Relaxed structures: SnSi2

The crystal structure of SnSi2 was changed from P3m1 to AlB2 type, fluorite or MoSi2 type. The composition was held, and the atoms and the lattice relaxed within each structure's symmetry.

SnSi2 (Fm-3m), unstable to distortion according to a learned potential, relaxed in PBEsol (VASP):
{"group": "Fm-3m", "cell": {"a": 6.47}, "sites": [["Si", "8c", 0.25, 0.25, 0.25], ["Sn", "4a", 0, 0, 0]]}

SnSi2 (I4/mmm), relaxed in PBEsol (VASP):
{"group": "I4/mmm", "cell": {"a": 3.315, "c": 10.236}, "sites": [["Si", "4e", 0, 0, 0.2948], ["Sn", "2a", 0, 0, 0]]}

SnSi2 (I4/mmm), relaxed in PBE (GPAW):
{"group": "I4/mmm", "cell": {"a": 3.356, "c": 10.432}, "sites": [["Si", "4e", 0, 0, 0.292], ["Sn", "2a", 0, 0, 0]]}

SnSi2 (I4/mmm), relaxed in r2SCAN (VASP):
{"group": "I4/mmm", "cell": {"a": 3.342, "c": 10.409}, "sites": [["Si", "4e", 0, 0, 0.2881], ["Sn", "2a", 0, 0, 0]]}
